HfCrSi2C4 (P3m1)

This crystal was derived from HfMoSi2C4 (P3m1; itself made from SiC by substitution) by replacing Mo by Cr.

Method
Our DFT code relaxed the cell in r2SCAN, with our DFT code's soft PAW datasets, plane waves to 500 eV, Gaussian smearing of 0.1 eV. A copy was also relaxed with PBEsol (our DFT code).

Computing times, on virtual CPUs of a shared AMD EPYC server
Method | k-points | One run
r2SCAN (our DFT code) | 13×13×3 | 88 s on 1 CPU
PBEsol (our DFT code) | 13×13×3 | 50 s on 1 CPU
r2SCAN+SOC (VASP) | 13×13×3 | not given
MS-PBEl (VASP) | 13×13×3 | not given
TPSS (VASP) | 13×13×3 | not given
HSE06 (our DFT code) | 11×11×3 | 62 s on 6 CPUs
HISS (our DFT code) | 11×11×3 | 73 s on 6 CPUs
PBEsol+DMFT (w2dynamics) | 16×16×4 | not given
One run is the wall time to compute the 8-atom cell from scratch, at fixed geometry with those k-points, plus any analysis of its bands, orbitals and charges, which differs between methods. DMFT's k-points and times are for primitive cells, which can have fewer atoms, and one run covers its bands and all the iterations of its loop.

r2SCAN tends to overstate a metal's moments. The formation energy's elemental references include diamond-cubic C. The density of states is a broadened average over interpolated bands, and can be 20% or more from the value at the Fermi level itself. Bulk HfCrSi2C4 was computed with parallel spins. At its relaxed geometry under PBEsol, the lower of two antiparallel starts ends within 15 meV per magnetic atom, so the true order is left open. That test may not hold for r2SCAN, which finds much larger moments.

Structure
The crystal is trigonal (P3m1). Its primitive cell in JSON:
{"lattice_angstrom": [[-1.6084, 2.7859, 0.0], [-1.6084, -2.7859, 0.0], [0.0, 0.0, 10.6049]], "species": ["C", "C", "C", "C", "Si", "Si", "Cr", "Hf"], "fractional": [[0.0, 0.0, 0.7376], [0.6667, 0.3333, 0.2755], [0.3333, 0.6667, 0.506], [0.3333, 0.6667, 0.977], [0.6667, 0.3333, 0.4507], [0.3333, 0.6667, 0.6876], [0.0, 0.0, 0.9284], [0.3333, 0.6667, 0.1891]]}

Properties
Method | Formation energy (eV/atom) | Spin moment per atom (μB) | Volume per atom (Å³) | Density of states at E_F (states/eV per atom)
r2SCAN | −0.053 | 0.25 | 11.88 | 0.06
PBEsol | 0.076 | 0.23 | 11.68 | 0.27

It has no band gap in r2SCAN, and the states at the Fermi level are mainly Cr d and C p. Dynamical mean-field theory (PBEsol+DMFT in w2dynamics; U = 4.5 eV and J = 0.7 eV on Cr d) describes the paramagnet at 600 K. Such results depend on U and J. The paramagnet is a bad metal, in which d electrons of Cr scatter too strongly to form quasiparticles, so it has no mass enhancement. It has unscreened d moments of up to 1.4 μB.

Stability
At 0 K, r2SCAN finds no imaginary vibration at the zone centre, though PBEsol finds it unstable against strain.